Computed properties of Hf4C2SbP (P-6m2)

Hf4C2SbP was built from Sc4C2SbP (P-6m2) by replacing Sc by Hf.

r2SCAN: meta-GGA DFT (our DFT code), gave the structure
HSE06: hybrid DFT (our DFT code), relaxed for itself

Computing times, on virtual CPUs of a shared AMD EPYC server
Method | k-points | One run
r2SCAN (our DFT code) | 13×13×3 | 81 s on 1 CPU
r2SCAN+rVV10 (our DFT code) | 13×13×3 | 42 s on 1 CPU
r2SCAN-L (VASP) | 13×13×3 | not given
HISS (our DFT code) | 11×11×3 | 46 s on 8 CPUs
HSE06 (our DFT code) | 11×11×3 | 37 s on 8 CPUs
One run is the wall time to compute the 8-atom cell from scratch, at fixed geometry with those k-points, plus any analysis of its bands, orbitals and charges, which differs between methods.

The formation energy's elemental references include diamond-cubic C and orthorhombic P. The resistivity is only the part that phonons cause in a perfect, ordered crystal, by the Boltzmann equation with harmonic phonons and no thermal expansion. In tests, half of 74 compounds measured 1.1 to 2 times r2SCAN's value, or 1.2 to 2.1 times PBEsol's, in part from their defects. A quarter measured more, carbides often several times as much, and a few about a third less than was computed. Spin-orbit coupling is left out, and can matter with Hf: in tests with Ta, W, Re, Ir and Pt, leaving it out put the resistivity 4 to 36% low. The mean over directions is the inverse of the mean conductivity, and is near a polycrystal's value. HSE06 tends to make a metal's bands too wide and its moments too large, so a GGA is often nearer to measurement.

data_Hf4C2SbP
_symmetry_space_group_name_H-M 'P-6m2'
_symmetry_Int_Tables_number 187
_cell_length_a 3.408
_cell_length_b 3.408
_cell_length_c 12.901
_cell_angle_alpha 90
_cell_angle_beta 90
_cell_angle_gamma 120
loop_
_atom_site_label
_atom_site_fract_x
_atom_site_fract_y
_atom_site_fract_z
C1 0.3333 0.6667 0.2669
P1 0 0 0.5
Hf1 0.6667 0.3333 0.3644
Hf2 0 0 0.1743
Sb1 0.6667 0.3333 0

Method | Formation energy (eV/atom) | Volume per atom (Å³) | Resistivity from phonons at 300 K (mean over directions), in μΩ cm
r2SCAN | −1.061 | 16.22 | 68.6
HSE06 | −1.041 | 16.19 | n/a

It has no band gap in r2SCAN, and the states at the Fermi level are mainly Hf d and Sb p. It has none in HISS or HSE06 either.

At 0 K, r2SCAN finds no imaginary vibration in a supercell of 256 atoms.